Relaxed structures: MgScCu2Ga2

Films of MgScCu2Ga2 with (11-20) faces were cut to different thicknesses. Each has the bulk's composition, and bare surfaces. The in-plane lattice was held at the bulk's, and all atoms relaxed.

MgScCu2Ga2 (P-3m1), relaxed in r2SCAN+D3(BJ):
{"group": "P-3m1", "cell": {"a": 4.231, "c": 6.03}, "sites": [["Cu", "2d", "1/3", "2/3", 0.755], ["Ga", "2d", "1/3", "2/3", 0.2415], ["Mg", "1b", 0, 0, 0.5], ["Sc", "1a", 0, 0, 0]]}

The (11-20) surface of MgScCu2Ga2 (P-3m1), 4.2 Å film, relaxed in r2SCAN:
12
Lattice="6.1081 0 0 0 7.3766 0 0 0 15.1213" pbc="T T F"
Mg 3.054 3.688 6.242
Ga 4.335 1.24 6.396
Ga 1.773 6.137 6.396
Cu 1.798 1.246 6.524
Cu 4.31 6.131 6.524
Sc 0 3.688 6.925
Sc 0 0 8.196
Cu 4.31 2.442 8.598
Cu 1.798 4.934 8.598
Ga 1.773 2.449 8.725
Ga 4.335 4.928 8.725
Mg 3.054 0 8.879

The (11-20) surface of MgScCu2Ga2 (P-3m1), 4.2 Å film, relaxed in PBEsol:
12
Lattice="6.0432 0 0 0 7.3495 0 0 0 15.1213" pbc="T T F"
Mg 3.022 3.675 6.211
Ga 4.274 1.2 6.38
Ga 1.769 6.149 6.38
Cu 1.73 1.28 6.535
Cu 4.314 6.07 6.535
Sc 0 3.675 6.929
Sc 0 0 8.192
Cu 4.314 2.395 8.586
Cu 1.73 4.955 8.586
Ga 1.769 2.475 8.741
Ga 4.274 4.875 8.741
Mg 3.022 0 8.91

The (11-20) surface of MgScCu2Ga2 (P-3m1), 4.2 Å film, relaxed in r2SCAN+D3(BJ):
12
Lattice="6.0253 0 0 0 7.3295 0 0 0 15.1213" pbc="T T F"
Mg 3.013 3.665 6.208
Ga 4.273 1.22 6.382
Ga 1.753 6.11 6.382
Cu 1.746 1.257 6.516
Cu 4.279 6.073 6.516
Sc 0 3.665 6.91
Sc 0 0 8.211
Cu 4.279 2.408 8.605
Cu 1.746 4.922 8.605
Ga 1.753 2.445 8.739
Ga 4.273 4.885 8.739
Mg 3.013 0 8.913

The (11-20) surface of MgScCu2Ga2 (P-3m1), 6.4 Å film, relaxed in r2SCAN:
18
Lattice="6.1081 0 0 0 7.3766 0 0 0 17.2426" pbc="T T F"
Mg 3.054 3.688 6.245
Ga 4.472 1.228 6.4
Ga 1.636 6.149 6.4
Cu 1.844 1.192 6.547
Cu 4.264 6.185 6.547
Sc 0 3.688 6.823
Sc 0 0 8.621
Mg 3.054 0 8.621
Cu 4.418 2.416 8.621
Ga 1.78 2.492 8.621
Ga 4.328 4.885 8.621
Cu 1.69 4.961 8.621
Sc 0 3.688 10.419
Cu 1.844 1.192 10.695
Cu 4.264 6.185 10.695
Ga 4.472 1.228 10.843
Ga 1.636 6.149 10.843
Mg 3.054 3.688 10.998

The (11-20) surface of MgScCu2Ga2 (P-3m1), 6.4 Å film, relaxed in PBEsol:
18
Lattice="6.0432 0 0 0 7.3495 0 0 0 17.2426" pbc="T T F"
Mg 3.022 3.675 6.231
Ga 4.448 1.209 6.402
Ga 1.596 6.141 6.402
Cu 1.767 1.209 6.558
Cu 4.276 6.14 6.558
Sc 0 3.675 6.808
Sc 0 0 8.621
Mg 3.022 0 8.621
Cu 4.412 2.394 8.621
Ga 1.759 2.5 8.621
Ga 4.285 4.849 8.621
Cu 1.632 4.956 8.621
Sc 0 3.675 10.435
Cu 1.767 1.209 10.685
Cu 4.276 6.14 10.685
Ga 4.448 1.209 10.841
Ga 1.596 6.141 10.841
Mg 3.022 3.675 11.012

The (11-20) surface of MgScCu2Ga2 (P-3m1), 6.4 Å film, relaxed in r2SCAN+D3(BJ):
18
Lattice="6.0253 0 0 0 7.3295 0 0 0 17.2426" pbc="T T F"
Mg 3.013 3.665 6.224
Ga 4.422 1.217 6.389
Ga 1.603 6.113 6.389
Cu 1.796 1.197 6.546
Cu 4.23 6.132 6.546
Sc 0 3.665 6.79
Sc 0 0 8.621
Mg 3.013 0 8.621
Cu 4.385 2.389 8.621
Ga 1.754 2.487 8.621
Ga 4.272 4.843 8.621
Cu 1.64 4.941 8.621
Sc 0 3.665 10.452
Cu 1.796 1.197 10.696
Cu 4.23 6.132 10.696
Ga 4.422 1.217 10.853
Ga 1.603 6.113 10.853
Mg 3.013 3.665 11.019

The (11-20) surface of MgScCu2Ga2 (P-3m1), 8.5 Å film, relaxed in r2SCAN:
24
Lattice="6.1081 0 0 0 7.3766 0 0 0 19.3638" pbc="T T F"
Ga 4.389 1.262 6.438
Ga 1.719 6.115 6.438
Sc 0 3.688 6.486
Cu 1.86 1.185 6.588
Cu 4.248 6.191 6.588
Mg 3.054 3.688 6.666
Sc 0 0 8.399
Ga 1.339 2.474 8.619
Cu 4.787 2.458 8.648
Cu 1.321 4.919 8.648
Ga 4.769 4.903 8.619
Mg 3.054 0 8.829
Mg 3.054 3.688 10.534
Cu 1.321 1.23 10.716
Ga 4.769 1.215 10.745
Cu 4.787 6.146 10.716
Ga 1.339 6.162 10.745
Sc 0 3.688 10.965
Mg 3.054 0 12.698
Cu 4.248 2.503 12.776
Cu 1.86 4.874 12.776
Sc 0 0 12.878
Ga 1.719 2.426 12.926
Ga 4.389 4.95 12.926

The (11-20) surface of MgScCu2Ga2 (P-3m1), 8.5 Å film, relaxed in PBEsol:
24
Lattice="6.0432 0 0 0 7.3495 0 0 0 19.3638" pbc="T T F"
Ga 4.347 1.237 6.438
Ga 1.696 6.113 6.438
Sc 0 3.675 6.5
Cu 1.804 1.205 6.592
Cu 4.24 6.145 6.592
Mg 3.022 3.675 6.658
Sc 0 0 8.411
Cu 4.721 2.442 8.64
Ga 1.32 2.47 8.631
Cu 1.322 4.908 8.64
Ga 4.723 4.88 8.631
Mg 3.022 0 8.82
Mg 3.022 3.675 10.544
Cu 1.322 1.233 10.723
Ga 4.723 1.205 10.733
Ga 1.32 6.144 10.733
Cu 4.721 6.117 10.723
Sc 0 3.675 10.953
Mg 3.022 0 12.706
Cu 4.24 2.47 12.772
Cu 1.804 4.879 12.772
Sc 0 0 12.864
Ga 1.696 2.438 12.926
Ga 4.347 4.911 12.926

The (11-20) surface of MgScCu2Ga2 (P-3m1), 8.5 Å film, relaxed in r2SCAN+D3(BJ):
24
Lattice="6.0253 0 0 0 7.3295 0 0 0 19.3638" pbc="T T F"
Ga 4.344 1.25 6.428
Ga 1.681 6.079 6.428
Sc 0 3.665 6.481
Cu 1.81 1.189 6.58
Mg 3.013 3.665 6.645
Cu 4.215 6.141 6.58
Sc 0 0 8.419
Ga 1.34 2.463 8.62
Ga 4.685 4.867 8.62
Cu 4.693 2.434 8.651
Cu 1.333 4.896 8.651
Mg 3.013 0 8.805
Mg 3.013 3.665 10.559
Cu 1.333 1.231 10.713
Ga 4.685 1.202 10.744
Ga 1.34 6.128 10.744
Cu 4.693 6.098 10.713
Sc 0 3.665 10.945
Mg 3.013 0 12.719
Cu 4.215 2.476 12.784
Cu 1.81 4.853 12.784
Sc 0 0 12.883
Ga 1.681 2.414 12.935
Ga 4.344 4.915 12.935

The (11-20) surface of MgScCu2Ga2 (P-3m1), 10.6 Å film, relaxed in r2SCAN:
30
Lattice="6.1081 0 0 0 7.3766 0 0 0 21.4851" pbc="T T F"
Ga 4.405 1.261 6.43
Ga 1.703 6.115 6.43
Cu 1.881 1.17 6.588
Sc 0 3.688 6.552
Mg 3.054 3.688 6.554
Cu 4.227 6.206 6.588
Sc 0 0 8.439
Cu 4.693 2.447 8.634
Ga 1.459 2.466 8.61
Cu 1.415 4.93 8.634
Ga 4.649 4.911 8.61
Mg 3.054 0 8.845
Cu 1.378 1.231 10.743
Ga 4.8 1.207 10.743
Sc 0 3.688 10.743
Mg 3.054 3.688 10.743
Cu 4.73 6.146 10.743
Ga 1.308 6.17 10.743
Mg 3.054 0 12.64
Cu 4.693 2.447 12.851
Ga 1.459 2.466 12.875
Cu 1.415 4.93 12.851
Ga 4.649 4.911 12.875
Sc 0 0 13.046
Cu 1.881 1.17 14.898
Sc 0 3.688 14.933
Mg 3.054 3.688 14.932
Cu 4.227 6.206 14.898
Ga 4.405 1.261 15.055
Ga 1.703 6.115 15.055

The (11-20) surface of MgScCu2Ga2 (P-3m1), 10.6 Å film, relaxed in PBEsol:
30
Lattice="6.0432 0 0 0 7.3495 0 0 0 21.4851" pbc="T T F"
Ga 4.361 1.237 6.435
Ga 1.682 6.112 6.435
Cu 1.818 1.191 6.591
Sc 0 3.675 6.563
Mg 3.022 3.675 6.555
Cu 4.225 6.159 6.591
Sc 0 0 8.456
Cu 4.641 2.434 8.633
Ga 1.432 2.462 8.622
Cu 1.402 4.915 8.633
Ga 4.612 4.888 8.622
Mg 3.022 0 8.839
Cu 1.369 1.228 10.743
Ga 4.748 1.205 10.743
Sc 0 3.675 10.743
Mg 3.022 3.675 10.743
Ga 1.295 6.145 10.743
Cu 4.674 6.121 10.743
Mg 3.022 0 12.646
Cu 4.641 2.434 12.852
Ga 1.432 2.462 12.863
Cu 1.402 4.915 12.852
Ga 4.612 4.888 12.863
Sc 0 0 13.029
Cu 1.818 1.191 14.895
Sc 0 3.675 14.922
Mg 3.022 3.675 14.93
Cu 4.225 6.159 14.895
Ga 4.361 1.237 15.05
Ga 1.682 6.112 15.05

The (11-20) surface of MgScCu2Ga2 (P-3m1), 10.6 Å film, relaxed in r2SCAN+D3(BJ):
30
Lattice="6.0253 0 0 0 7.3295 0 0 0 21.4851" pbc="T T F"
Ga 4.356 1.247 6.425
Ga 1.67 6.083 6.425
Mg 3.013 3.665 6.529
Cu 1.823 1.179 6.583
Sc 0 3.665 6.556
Cu 4.202 6.15 6.583
Sc 0 0 8.463
Cu 4.594 2.425 8.641
Ga 1.462 2.456 8.62
Cu 1.432 4.904 8.641
Ga 4.563 4.873 8.62
Mg 3.013 0 8.826
Cu 1.381 1.227 10.743
Ga 4.713 1.2 10.743
Sc 0 3.665 10.743
Mg 3.013 3.665 10.743
Ga 1.312 6.129 10.743
Cu 4.644 6.103 10.743
Mg 3.013 0 12.659
Cu 4.594 2.425 12.845
Cu 1.432 4.904 12.845
Ga 1.462 2.456 12.866
Ga 4.563 4.873 12.866
Sc 0 0 13.022
Cu 1.823 1.179 14.902
Sc 0 3.665 14.929
Cu 4.202 6.15 14.902
Mg 3.013 3.665 14.956
Ga 4.356 1.247 15.06
Ga 1.67 6.083 15.06
